Relaxed structures: Pd2Au3AgIn3

One point defect at a time was put into Pd2Au3AgIn3: Ag-on-In antisite; Au vacancy; In-on-Au antisite. The perfect cell has 27 atoms. Its lattice was held, and the atoms relaxed.

Pd2Au3AgIn3 (P-62m), relaxed in r2SCAN+rVV10:
{"group": "P-62m", "cell": {"a": 7.87, "c": 2.986}, "sites": [["Ag", "1b", 0, 0, 0.5], ["Au", "3f", 0, 0.2983, 0], ["In", "3g", 0, 0.6251, 0.5], ["Pd", "2c", "1/3", "2/3", 0]]}

A neutral Ag-on-In antisite in Pd2Au3AgIn3 (P-62m), 27-atom cell, relaxed in r2SCAN:
{"group": "Amm2", "cell": {"a": 9.028, "b": 13.7, "c": 7.909}, "sites": [["Ag", "2b", 0.5, 0, 0.3785], ["Ag", "2b", 0.5, 0, 0.9988], ["Ag", "4c", 0.166, 0, 0.9997], ["Au", "2a", 0, 0, 0.7013], ["Au", "4c", 0.3367, 0, 0.6969], ["Au", "4d", 0, 0.1589, 0.124], ["Au", "8f", 0.334, 0.1423, 0.1651], ["In", "4c", 0.1797, 0, 0.3774], ["In", "4e", 0.5, 0.1885, 0.8177], ["In", "8f", 0.1661, 0.1884, 0.8075], ["Pd", "4d", 0, 0.1553, 0.4764], ["Pd", "8f", 0.3324, 0.1755, 0.5117]]}

A neutral Ag-on-In antisite in Pd2Au3AgIn3 (P-62m), 27-atom cell, relaxed in PBEsol:
{"group": "Amm2", "cell": {"a": 8.956, "b": 13.585, "c": 7.843}, "sites": [["Ag", "2a", 0, 0, 0.0042], ["Ag", "2a", 0, 0, 0.625], ["Ag", "4c", 0.3319, 0, 0.0058], ["Au", "2b", 0.5, 0, 0.3014], ["Au", "4c", 0.1627, 0, 0.3068], ["Au", "4e", 0.5, 0.1528, 0.8655], ["Au", "8f", 0.1656, 0.1423, 0.8373], ["In", "4c", 0.3228, 0, 0.625], ["In", "4d", 0, 0.1879, 0.1834], ["In", "8f", 0.3339, 0.1883, 0.1902], ["Pd", "4e", 0.5, 0.1607, 0.5131], ["Pd", "8f", 0.1672, 0.1752, 0.4901]]}

A neutral Ag-on-In antisite in Pd2Au3AgIn3 (P-62m), 27-atom cell, relaxed in r2SCAN+rVV10:
{"group": "Amm2", "cell": {"a": 8.959, "b": 13.631, "c": 7.87}, "sites": [["Ag", "2b", 0.5, 0, 0.0016], ["Ag", "2b", 0.5, 0, 0.6236], ["Ag", "4c", 0.1665, 0, 0.001], ["Au", "2a", 0, 0, 0.2989], ["Au", "4c", 0.3365, 0, 0.3039], ["Au", "4d", 0, 0.1571, 0.8712], ["Au", "8f", 0.3341, 0.1431, 0.8369], ["In", "4c", 0.1785, 0, 0.6245], ["In", "4e", 0.5, 0.1878, 0.1828], ["In", "8f", 0.1662, 0.1878, 0.191], ["Pd", "4d", 0, 0.1572, 0.519], ["Pd", "8f", 0.3325, 0.1746, 0.4899]]}

A neutral Au vacancy in Pd2Au3AgIn3 (P-62m), 27-atom cell, relaxed in r2SCAN:
{"group": "Amm2", "cell": {"a": 9.028, "b": 13.7, "c": 7.909}, "sites": [["Ag", "2b", 0.5, 0, 0.9895], ["Ag", "4c", 0.1562, 0, 0.973], ["Au", "4c", 0.3353, 0, 0.6908], ["Au", "4d", 0, 0.1466, 0.1519], ["Au", "8f", 0.3245, 0.1401, 0.1538], ["In", "2b", 0.5, 0, 0.3672], ["In", "4c", 0.1629, 0, 0.3916], ["In", "4e", 0.5, 0.193, 0.8099], ["In", "8f", 0.1658, 0.189, 0.8125], ["Pd", "4d", 0, 0.1611, 0.5117], ["Pd", "8f", 0.3322, 0.1726, 0.5047]]}

A neutral Au vacancy in Pd2Au3AgIn3 (P-62m), 27-atom cell, relaxed in PBEsol:
{"group": "Amm2", "cell": {"a": 8.956, "b": 13.585, "c": 7.843}, "sites": [["Ag", "2b", 0.5, 0, 0.0078], ["Ag", "4c", 0.1566, 0, 0.0231], ["Au", "4c", 0.335, 0, 0.3063], ["Au", "4d", 0, 0.1466, 0.8461], ["Au", "8f", 0.3259, 0.1422, 0.8489], ["In", "2b", 0.5, 0, 0.6322], ["In", "4c", 0.1629, 0, 0.6101], ["In", "4e", 0.5, 0.1914, 0.1897], ["In", "8f", 0.1657, 0.1878, 0.1871], ["Pd", "4d", 0, 0.1623, 0.4885], ["Pd", "8f", 0.3324, 0.1707, 0.4974]]}

A neutral Au vacancy in Pd2Au3AgIn3 (P-62m), 27-atom cell, relaxed in r2SCAN+rVV10:
{"group": "Amm2", "cell": {"a": 8.959, "b": 13.631, "c": 7.87}, "sites": [["Ag", "2b", 0.5, 0, 0.0106], ["Ag", "4c", 0.1562, 0, 0.0239], ["Au", "4c", 0.333, 0, 0.3082], ["Au", "4d", 0, 0.1478, 0.8473], ["Au", "8f", 0.3262, 0.1413, 0.8474], ["In", "2b", 0.5, 0, 0.6321], ["In", "4c", 0.1633, 0, 0.6118], ["In", "4e", 0.5, 0.1915, 0.1897], ["In", "8f", 0.1657, 0.1879, 0.1866], ["Pd", "4d", 0, 0.1602, 0.4875], ["Pd", "8f", 0.3324, 0.1717, 0.4964]]}

A neutral In-on-Au antisite in Pd2Au3AgIn3 (P-62m), 27-atom cell, relaxed in r2SCAN:
{"group": "Amm2", "cell": {"a": 9.028, "b": 13.7, "c": 7.909}, "sites": [["Ag", "2b", 0.5, 0, 0.9996], ["Ag", "4c", 0.1664, 0, 0.9991], ["Au", "4c", 0.3303, 0, 0.704], ["Au", "4d", 0, 0.151, 0.1465], ["Au", "8f", 0.3351, 0.1496, 0.1462], ["In", "2a", 0, 0, 0.7031], ["In", "2b", 0.5, 0, 0.3801], ["In", "4c", 0.1685, 0, 0.3616], ["In", "4e", 0.5, 0.1881, 0.8119], ["In", "8f", 0.1682, 0.1952, 0.8177], ["Pd", "4d", 0, 0.1598, 0.507], ["Pd", "8f", 0.3341, 0.1641, 0.5004]]}

A neutral In-on-Au antisite in Pd2Au3AgIn3 (P-62m), 27-atom cell, relaxed in PBEsol:
{"group": "Amm2", "cell": {"a": 8.956, "b": 13.585, "c": 7.843}, "sites": [["Ag", "2b", 0.5, 0, 0.9992], ["Ag", "4c", 0.1669, 0, 0.0007], ["Au", "4c", 0.3317, 0, 0.2954], ["Au", "4d", 0, 0.1508, 0.8536], ["Au", "8f", 0.335, 0.1498, 0.854], ["In", "2a", 0, 0, 0.2959], ["In", "2b", 0.5, 0, 0.6219], ["In", "4c", 0.1686, 0, 0.638], ["In", "4e", 0.5, 0.1876, 0.1877], ["In", "8f", 0.1684, 0.1945, 0.1825], ["Pd", "4d", 0, 0.1603, 0.4938], ["Pd", "8f", 0.3339, 0.1639, 0.4997]]}

A neutral In-on-Au antisite in Pd2Au3AgIn3 (P-62m), 27-atom cell, relaxed in r2SCAN+rVV10:
{"group": "Amm2", "cell": {"a": 8.959, "b": 13.631, "c": 7.87}, "sites": [["Ag", "2b", 0.5, 0, 0.001], ["Ag", "4c", 0.1664, 0, 0.0014], ["Au", "4c", 0.3304, 0, 0.297], ["Au", "4d", 0, 0.1511, 0.8532], ["Au", "8f", 0.3349, 0.1494, 0.853], ["In", "2a", 0, 0, 0.2976], ["In", "2b", 0.5, 0, 0.6217], ["In", "4c", 0.1685, 0, 0.6389], ["In", "4e", 0.5, 0.1876, 0.1874], ["In", "8f", 0.1682, 0.1943, 0.182], ["Pd", "4d", 0, 0.16, 0.4935], ["Pd", "8f", 0.3341, 0.1645, 0.4993]]}
